Relaxed structures: BiTaO4

In BiTaO4, every Bi atom was replaced by As, Y or La. Each began in the structure of BiTaO4, and the atoms and the lattice relaxed within its symmetry.

BiTaO4 (P-4m2), unstable to distortion according to a learned potential, relaxed in r2SCAN (VASP):
{"group": "P-4m2", "cell": {"a": 3.584, "c": 5.801}, "sites": [["Bi", "1a", 0, 0, 0], ["O", "2g", 0, 0.5, 0.2374], ["O", "2g", 0, 0.5, 0.6521], ["Ta", "1c", 0.5, 0.5, 0.5]]}

BiTaO4 (P-4m2), unstable to distortion according to a learned potential, relaxed in PBEsol (VASP):
{"group": "P-4m2", "cell": {"a": 3.577, "c": 5.73}, "sites": [["Bi", "1a", 0, 0, 0], ["O", "2g", 0, 0.5, 0.2414], ["O", "2g", 0, 0.5, 0.6574], ["Ta", "1c", 0.5, 0.5, 0.5]]}

AsTaO4 (P-4m2), unstable to distortion according to a learned potential, relaxed in r2SCAN (VASP):
{"group": "P-4m2", "cell": {"a": 3.513, "c": 5.382}, "sites": [["As", "1a", 0, 0, 0], ["O", "2g", 0, 0.5, 0.2053], ["O", "2g", 0, 0.5, 0.6618], ["Ta", "1c", 0.5, 0.5, 0.5]]}

AsTaO4 (P-4m2), unstable to distortion according to a learned potential, relaxed in PBEsol (VASP):
{"group": "P-4m2", "cell": {"a": 3.505, "c": 5.28}, "sites": [["As", "1a", 0, 0, 0], ["O", "2g", 0, 0.5, 0.2124], ["O", "2g", 0, 0.5, 0.672], ["Ta", "1c", 0.5, 0.5, 0.5]]}

YTaO4 (P-4m2), held on the lattice of BiTaO4, relaxed in r2SCAN (VASP):
{"group": "P-4m2", "cell": {"a": 3.584, "c": 5.802}, "sites": [["O", "2g", 0, 0.5, 0.2165], ["O", "2g", 0, 0.5, 0.6498], ["Ta", "1c", 0.5, 0.5, 0.5], ["Y", "1a", 0, 0, 0]]}

YTaO4 (P-4m2), held on the lattice of BiTaO4, relaxed in PBEsol (VASP):
{"group": "P-4m2", "cell": {"a": 3.577, "c": 5.73}, "sites": [["O", "2g", 0, 0.5, 0.2187], ["O", "2g", 0, 0.5, 0.654], ["Ta", "1c", 0.5, 0.5, 0.5], ["Y", "1a", 0, 0, 0]]}
